Relaxed structures: PrTlTe2

Films of PrTlTe2 with (11-20) faces were cut to different thicknesses. Each has the bulk's composition, and bare surfaces. The in-plane lattice was held at the bulk's, and all atoms relaxed.

PrTlTe2 (R-3m), spin-polarized, relaxed in PBEsol (our DFT code):
{"group": "R-3m", "cell": {"a": 4.481, "c": 23.941}, "sites": [["Pr", "3b", 0, 0, 0.5], ["Te", "6c", 0, 0, 0.2409], ["Tl", "3a", 0, 0, 0]]}

PrTlTe2 (R-3m), spin-polarized, relaxed in r2SCAN (VASP):
{"group": "R-3m", "cell": {"a": 4.614, "c": 24.173}, "sites": [["Pr", "3b", 0, 0, 0.5], ["Te", "6c", 0, 0, 0.2404], ["Tl", "3a", 0, 0, 0]]}

The (11-20) surface of PrTlTe2 (R-3m), 4.5 Å film, spin-polarized, relaxed in PBEsol (our DFT code):
8
Lattice="8.3894 -0.0196 0 -2.3763 7.3888 0 0 0 15.2314" pbc="T T F"
Te 1.693 1.698 6.485
Te 4.32 5.671 6.485
Tl -1.188 3.694 6.582
Pr 4.195 -0.01 6.92
Pr 3.007 3.685 8.311
Tl 0 0 8.65
Te 5.509 1.977 8.746
Te 0.505 5.392 8.746

The (11-20) surface of PrTlTe2 (R-3m), 4.5 Å film, spin-polarized, relaxed in r2SCAN (VASP):
8
Lattice="8.4843 -0.0694 0 -2.4465 7.6072 0 0 0 15.2314" pbc="T T F"
Te 1.71 1.658 6.467
Tl -1.223 3.804 6.514
Te 4.328 5.879 6.467
Pr 4.242 -0.035 6.999
Pr 3.019 3.769 8.232
Tl 0 0 8.717
Te 5.551 2.076 8.765
Te 0.487 5.462 8.765
